Magnetic moments of SrNiCO4 (Ccc2)

The starting structure is that of CaAlBO4 (Ccc2), with Al replaced by Ni, B replaced by C, and Ca replaced by Sr.

Method
VASP relaxed the atoms and the lattice in PBE+U, with PBE PAW potentials (C, O, Ni_pv, Sr_sv), a 520 eV cutoff, Gaussian smearing of 0.05 eV, U = 6.2 eV on Ni d and 3×3×4 k-points along the computed cell's own vectors. r2SCAN was run once at that geometry, with no U, from the same starting spins. The spins are collinear and spin–orbit coupling is left out, so no moment has an orbital part. An atom's moment is the part within a sphere round it, so the atoms' moments needn't add up to the cell's. In a test, such moments on V to Ni lay typically 0.2 to 0.4 μB from measured ordered moments. In a test, a search of spin orders like the one below ended with antiparallel spins for three in four known antiferromagnets, and with parallel ones for seven in eight ferromagnets.

Computing times, on virtual CPUs of a shared Intel Xeon server
Method | k-points | Work | Runs | Total CPU time
PBE+U (VASP) | 3×3×4 | 1 cell of 28 atoms, relaxed | 15 | 13 h
r2SCAN (VASP) | 3×3×4 | 1 cell of 28 atoms, fixed geometry | 1 | 89 min
A total includes any relaxation, mostly from another method's geometry, and further runs for band edges, spin states, other properties or references, whose cells and meshes can differ.

The atoms moved far, or the cell changed much in shape, as it relaxed. So its bonds may not be those of the starting structure. The relaxed crystal lies within 0.1 Å of the higher symmetry Cccm. In a test of crystals so near a higher symmetry, about one in twenty had stopped over 1 meV per atom short of its minimum. The PBE+U formation energy is against the pure elements, each relaxed by the same method but with no U on Ni. It includes the fitted corrections of Wang et al. (2021) that the Materials Project uses: −0.687 eV for each O and −2.541 eV for each Ni. In a test on known compounds, such values lay typically 0.05 eV per atom from measured enthalpies, and over 0.18 in one case of ten. It doesn't show whether the crystal is stable against other compounds.

Structure
The crystal is orthorhombic (Ccc2). Its 28-atom cell in fractional coordinates:
a, b, c = 8.264, 8.264, 6.64 Å; α, β, γ = 90°, 90°, 111.53°
C 0.8728 0.6582 0.5169
C 0.3418 0.1272 0.0169
C 0.6582 0.8728 0.0169
C 0.1272 0.3418 0.5169
O 0.5785 0.8232 0.1872
O 0.2102 0.6271 0.0161
O 0.5789 0.8259 0.846
O 0.4211 0.1741 0.846
O 0.8259 0.5789 0.346
O 0.1741 0.4211 0.346
O 0.3729 0.7898 0.5161
O 0.0331 0.1775 0.5178
O 0.8232 0.5785 0.6872
O 0.7898 0.3729 0.0161
O 0.9669 0.8225 0.5178
O 0.6271 0.2102 0.5161
O 0.1775 0.0331 0.0178
O 0.4215 0.1768 0.1872
O 0.1768 0.4215 0.6872
O 0.8225 0.9669 0.0178
Ni 0.6684 0.3326 0.2663
Ni 0.3316 0.6674 0.2663
Ni 0.3326 0.6684 0.7663
Ni 0.6674 0.3316 0.7663
Sr 0.0377 0.285 0.016
Sr 0.285 0.0377 0.516
Sr 0.9623 0.715 0.016
Sr 0.715 0.9623 0.516

Spin moments in μB, in the same order of atoms:
PBE+U: 0.00 0.00 0.00 0.00 −0.03 0.00 0.03 −0.03 0.03 −0.03 0.00 0.00 −0.03 0.00 0.00 0.00 0.00 0.03 0.03 0.00 1.76 −1.76 1.76 −1.76 0.00 0.00 0.00 0.00
r2SCAN: 0.00 0.00 0.00 0.00 −0.04 0.00 0.04 −0.04 0.04 −0.04 0.00 0.00 −0.04 0.00 0.00 0.00 0.00 0.04 0.04 0.00 1.59 −1.59 1.59 −1.59 0.00 0.00 0.00 0.00

Results
Net spin moment of the 28-atom cell: PBE+U gives 0.00 μB, r2SCAN gives 0.00 μB
Formation energy: PBE+U gives −2.122 eV/atom
Volume: PBE+U gives 15.06 Å³ per atom

In PBE+U the state given has antiparallel spins that cancel, and a gap at the computed k-points. Its spins started with sizes of 3 μB on Ni. The crystal was first relaxed from a start with parallel spins, and two other patterns of signs were then tried at that geometry. The lower lay 7 meV per atom of Ni below the first state, so it was relaxed in its turn and is the one given. The first had parallel spins, with a net moment of 8.00 μB for this cell. So small a difference leaves the true order open. The relaxation kept the symmetry of the atoms and their starting spins. Any distortions of under 0.02 Å were then averaged out.